Relaxed structures: Cu3PS4

In Cu3PS4, one S atom in 16 (site 1 of 3) was replaced by Se, Sb or Te. All runs used one cell of 32 atoms, in which the atoms and the lattice relaxed.

Cu3PS4 (Pmn21), relaxed in r2SCAN+D3(BJ)-ATM:
{"group": "Pmn2_1", "cell": {"a": 7.185, "b": 6.262, "c": 6.016}, "sites": [["Cu", "2a", 0, 0.1518, 0.0025], ["Cu", "4b", 0.2469, 0.3247, 0.5107], ["P", "2a", 0, 0.8256, 0.5001], ["S", "2a", 0, 0.136, 0.3792], ["S", "2a", 0, 0.8213, 0.8451], ["S", "4b", 0.2377, 0.6676, 0.3844]]}

Se substituting for S (site 1 of 3) in Cu3PS4 (Pmn21), 1 in 16, relaxed in r2SCAN:
32
Lattice="0 6.3164 -6.0484 0 -6.3338 -6.0666 -7.2385 -0.0087 -6.0575" pbc="T T T"
S -5.318 -2.127 -12.831
S -3.624 0.836 -12.838
Cu -5.398 -4.284 -12.059
P -3.621 -1.117 -12.111
Cu -5.407 2.037 -12.04
S -3.608 -1.121 -10.028
S -3.631 5.204 -10.019
S -5.51 -4.26 -9.799
S 0 -0.856 -9.818
S -5.521 2.116 -9.775
S -1.729 2.065 -9.79
Cu -3.599 -5.373 -9.069
Cu -3.639 0.952 -9.059
P 0 1.097 -9.09
Cu -5.338 -2.143 -8.986
Cu -1.786 -2.051 -9.034
Cu -1.901 4.182 -8.977
Cu -5.452 4.274 -9.025
S 0 -5.179 -6.987
S 0 1.135 -7.005
S -1.92 -2.118 -6.774
S -3.615 0.845 -6.78
S -5.333 -2.106 -6.739
S -1.905 4.219 -6.729
Cu 0 -0.978 -6.172
P -3.618 -1.109 -6.053
Cu -1.841 -4.276 -6.002
Cu -1.832 2.046 -5.983
Cu 0 5.374 -6.037
Se 0 -0.937 -3.78
S -1.718 2.125 -3.717
P 0 1.148 -3.005

Se substituting for S (site 1 of 3) in Cu3PS4 (Pmn21), 1 in 16, relaxed in PBEsol:
32
Lattice="0 6.2665 -6.0013 0 -6.2838 -6.0194 -7.1761 -0.0086 -6.0104" pbc="T T T"
S -5.293 -2.122 -12.738
S -3.593 0.854 -12.747
Cu -5.351 -4.251 -11.966
P -3.591 -1.106 -12.016
Cu -5.36 2.021 -11.946
S -3.576 -1.105 -9.926
S -3.6 5.17 -9.917
S 0 -0.871 -9.752
S -5.44 -4.217 -9.729
S -5.452 2.109 -9.705
S -1.736 2.059 -9.72
Cu -3.568 -5.325 -9
Cu -1.77 -2.035 -8.965
Cu -3.609 0.95 -8.991
P 0 1.087 -9.02
Cu -5.407 4.24 -8.956
Cu -5.29 -2.127 -8.914
Cu -1.887 4.149 -8.905
S 0 -5.144 -6.908
S 0 1.124 -6.926
S -5.308 -2.101 -6.689
S -1.883 -2.113 -6.728
S -3.583 0.862 -6.737
S -1.868 4.174 -6.68
Cu 0 -0.975 -6.132
Cu -1.825 -4.243 -5.956
P -3.586 -1.097 -6.006
Cu 0 5.326 -5.994
Cu -1.816 2.029 -5.936
Se 0 -0.953 -3.761
S -1.724 2.118 -3.694
P 0 1.135 -2.982

Se substituting for S (site 1 of 3) in Cu3PS4 (Pmn21), 1 in 16, relaxed in r2SCAN+D3(BJ)-ATM:
32
Lattice="0 6.2877 -6.0256 0 -6.3059 -6.0447 -7.2025 -0.0091 -6.0351" pbc="T T T"
S -5.295 -2.12 -12.785
S -3.606 0.835 -12.794
P -3.603 -1.113 -12.066
Cu -5.369 -4.267 -12.014
Cu -5.379 2.026 -11.995
S -3.589 -1.115 -9.99
S -3.613 5.182 -9.98
S -5.478 -4.24 -9.764
S 0 -0.856 -9.784
S -1.724 2.057 -9.755
S -5.49 2.108 -9.74
P 0 1.091 -9.057
Cu -3.581 -5.347 -9.036
Cu -5.31 -2.135 -8.951
Cu -1.777 -2.043 -9
Cu -3.622 0.95 -9.026
Cu -5.426 4.254 -8.99
Cu -1.892 4.162 -8.941
S 0 -5.157 -6.96
S 0 1.13 -6.978
S -3.597 0.844 -6.758
S -5.311 -2.1 -6.714
S -1.908 -2.111 -6.75
S -1.891 4.197 -6.704
Cu 0 -0.977 -6.15
Cu -1.833 -4.258 -5.979
P -3.6 -1.104 -6.031
Cu -1.823 2.035 -5.959
Cu 0 5.347 -6.015
Se 0 -0.937 -3.768
S -1.713 2.117 -3.705
P 0 1.142 -2.994

Sb substituting for S (site 1 of 3) in Cu3PS4 (Pmn21), 1 in 16, spin-polarized, relaxed in r2SCAN:
32
Lattice="0 6.3578 -6.0711 0 -6.4267 -6.1431 -7.2205 -0.0344 -6.1071" pbc="T T T"
S -5.284 -2.213 -12.994
S -3.624 0.785 -12.934
Cu -5.368 -4.36 -12.186
P -3.633 -1.175 -12.217
Cu -5.404 2.009 -12.113
S -3.644 -1.127 -10.116
S -3.576 5.265 -10.08
S -5.467 -4.394 -9.922
S 0 -0.884 -9.904
S -1.753 1.998 -9.886
S -5.505 2.157 -9.836
Cu -1.818 -2.072 -9.151
P 0 1.072 -9.166
Cu -3.55 -5.45 -9.144
Cu -3.67 0.942 -9.108
Cu -5.402 4.321 -9.115
Cu -5.198 -2.335 -9.001
Cu -2.022 4.057 -8.965
S 0 1.106 -7.08
S 0 -5.209 -7.04
S -1.936 -2.179 -6.887
S -5.314 -2.146 -6.754
S -3.596 0.819 -6.827
S -1.906 4.246 -6.718
Cu 0 -1.022 -6.306
Cu -1.852 -4.325 -6.079
P -3.588 -1.14 -6.109
Cu 0 5.459 -6.063
Cu -1.817 2.043 -6.006
Sb 0 -1.135 -3.849
S -1.715 2.191 -3.729
P 0 1.181 -3.005

Sb substituting for S (site 1 of 3) in Cu3PS4 (Pmn21), 1 in 16, spin-polarized, relaxed in PBEsol:
32
Lattice="0 6.3045 -6.0225 0 -6.376 -6.0973 -7.1469 -0.0357 -6.0599" pbc="T T T"
S -5.253 -2.213 -12.905
S -3.588 0.803 -12.841
Cu -5.314 -4.327 -12.095
P -3.598 -1.164 -12.121
Cu -5.353 1.993 -12.021
S -3.614 -1.102 -10.013
S -3.533 5.239 -9.976
S -5.388 -4.352 -9.856
S 0 -0.901 -9.838
S -1.759 1.988 -9.818
S -5.432 2.15 -9.77
Cu -3.51 -5.397 -9.07
Cu -1.807 -2.053 -9.085
P 0 1.064 -9.092
Cu -3.637 0.944 -9.033
Cu -5.34 4.288 -9.048
Cu -5.129 -2.328 -8.926
Cu -2.018 4.013 -8.888
S 0 -5.182 -6.967
S 0 1.082 -6.993
S -1.894 -2.177 -6.845
S -3.559 0.838 -6.781
S -5.282 -2.141 -6.709
S -1.865 4.199 -6.672
Cu 0 -1.035 -6.271
P -3.549 -1.129 -6.061
Cu -1.833 -4.291 -6.035
Cu -1.794 2.029 -5.961
Cu 0 5.401 -6.016
Sb 0 -1.152 -3.819
S -1.715 2.185 -3.71
P 0 1.158 -2.984

Sb substituting for S (site 1 of 3) in Cu3PS4 (Pmn21), 1 in 16, spin-polarized, relaxed in r2SCAN+D3(BJ)-ATM:
32
Lattice="0 6.327 -6.0475 0 -6.3984 -6.1221 -7.1802 -0.0357 -6.0848" pbc="T T T"
S -5.259 -2.208 -12.949
S -3.604 0.782 -12.89
P -3.613 -1.172 -12.172
Cu -5.336 -4.342 -12.141
Cu -5.373 1.997 -12.068
S -3.626 -1.12 -10.078
S -3.554 5.243 -10.041
S -5.433 -4.374 -9.889
S 0 -0.885 -9.87
S -1.747 1.988 -9.852
S -5.471 2.147 -9.802
Cu -3.53 -5.424 -9.111
Cu -1.81 -2.064 -9.119
Cu -3.65 0.938 -9.074
P 0 1.065 -9.133
Cu -5.37 4.299 -9.081
Cu -5.165 -2.33 -8.964
Cu -2.016 4.033 -8.926
S 0 1.099 -7.052
S 0 -5.188 -7.014
S -1.921 -2.173 -6.864
S -3.576 0.818 -6.805
S -5.29 -2.139 -6.729
S -1.891 4.223 -6.692
Cu 0 -1.022 -6.285
Cu -1.844 -4.306 -6.056
P -3.567 -1.136 -6.087
Cu -1.807 2.033 -5.983
Cu 0 5.43 -6.039
Sb 0 -1.134 -3.835
S -1.709 2.182 -3.717
P 0 1.173 -2.993

Te substituting for S (site 1 of 3) in Cu3PS4 (Pmn21), 1 in 16, relaxed in r2SCAN:
32
Lattice="0 6.3521 -6.0623 0 -6.3932 -6.1052 -7.2714 -0.0205 -6.0838" pbc="T T T"
S -5.314 -2.178 -12.916
S -3.643 0.813 -12.884
P -3.638 -1.148 -12.159
Cu -5.411 -4.331 -12.118
Cu -5.433 2.026 -12.081
S -3.607 -1.121 -10.075
S -3.664 5.251 -10.054
S -5.514 -4.346 -9.855
S 0 -0.861 -9.867
S -1.758 2.027 -9.833
S -5.545 2.157 -9.804
Cu -3.581 -5.426 -9.104
Cu -1.789 -2.061 -9.092
Cu -3.691 0.947 -9.082
P 0 1.095 -9.136
Cu -5.482 4.312 -9.071
Cu -5.242 -2.26 -8.991
Cu -2.029 4.113 -8.97
S 0 -5.194 -6.997
S 0 1.137 -7.048
S -1.957 -2.157 -6.832
S -3.629 0.833 -6.8
S -5.349 -2.134 -6.748
S -1.923 4.239 -6.727
Cu 0 -1.012 -6.33
P -3.633 -1.127 -6.076
Cu 0 5.423 -6.06
Cu -1.86 -4.31 -6.034
Cu -1.838 2.046 -5.998
Te 0 -1.051 -3.82
S -1.726 2.177 -3.72
P 0 1.22 -2.985

Te substituting for S (site 1 of 3) in Cu3PS4 (Pmn21), 1 in 16, relaxed in PBEsol:
32
Lattice="0 6.3016 -6.0141 0 -6.3428 -6.0572 -7.2044 -0.0206 -6.0357" pbc="T T T"
S -5.287 -2.176 -12.823
S -3.609 0.831 -12.789
P -3.607 -1.136 -12.061
Cu -5.362 -4.298 -12.023
Cu -5.385 2.009 -11.987
S -3.575 -1.1 -9.969
S -3.629 5.222 -9.948
S -5.438 -4.302 -9.783
S 0 -0.874 -9.802
S -1.766 2.02 -9.761
S -5.474 2.149 -9.735
P 0 1.087 -9.064
Cu -3.545 -5.374 -9.031
Cu -1.772 -2.045 -9.024
Cu -3.659 0.948 -9.009
Cu -5.433 4.278 -9.002
Cu -5.186 -2.245 -8.915
Cu -2.019 4.077 -8.894
S 0 1.122 -6.965
S 0 -5.166 -6.919
S -1.917 -2.155 -6.787
S -3.595 0.851 -6.753
S -5.32 -2.128 -6.697
S -1.885 4.194 -6.675
Cu 0 -1.016 -6.295
Cu -1.842 -4.277 -5.987
P -3.597 -1.115 -6.026
Cu -1.819 2.03 -5.951
Cu 0 5.37 -6.019
Te 0 -1.061 -3.798
S -1.731 2.17 -3.7
P 0 1.204 -2.962

Te substituting for S (site 1 of 3) in Cu3PS4 (Pmn21), 1 in 16, relaxed in r2SCAN+D3(BJ)-ATM:
32
Lattice="0 6.3228 -6.0389 0 -6.366 -6.0842 -7.2333 -0.0216 -6.0615" pbc="T T T"
S -5.29 -2.173 -12.87
S -3.624 0.809 -12.84
Cu -5.38 -4.314 -12.073
P -3.619 -1.145 -12.115
Cu -5.404 2.014 -12.036
S -3.589 -1.115 -10.037
S -3.644 5.229 -10.015
S -5.48 -4.328 -9.821
S 0 -0.861 -9.834
S -1.753 2.016 -9.798
S -5.513 2.147 -9.77
Cu -3.559 -5.4 -9.072
Cu -1.779 -2.053 -9.059
P 0 1.089 -9.103
Cu -5.211 -2.255 -8.955
Cu -3.674 0.944 -9.049
Cu -5.454 4.292 -9.036
Cu -2.022 4.089 -8.933
S 0 -5.173 -6.971
S 0 1.132 -7.02
S -1.943 -2.151 -6.808
S -3.609 0.831 -6.778
S -5.325 -2.127 -6.723
S -1.908 4.218 -6.701
Cu 0 -1.011 -6.307
P -3.614 -1.123 -6.053
Cu -1.853 -4.293 -6.012
Cu -1.829 2.036 -5.975
Cu 0 5.395 -6.038
Te 0 -1.051 -3.806
S -1.72 2.169 -3.708
P 0 1.212 -2.974
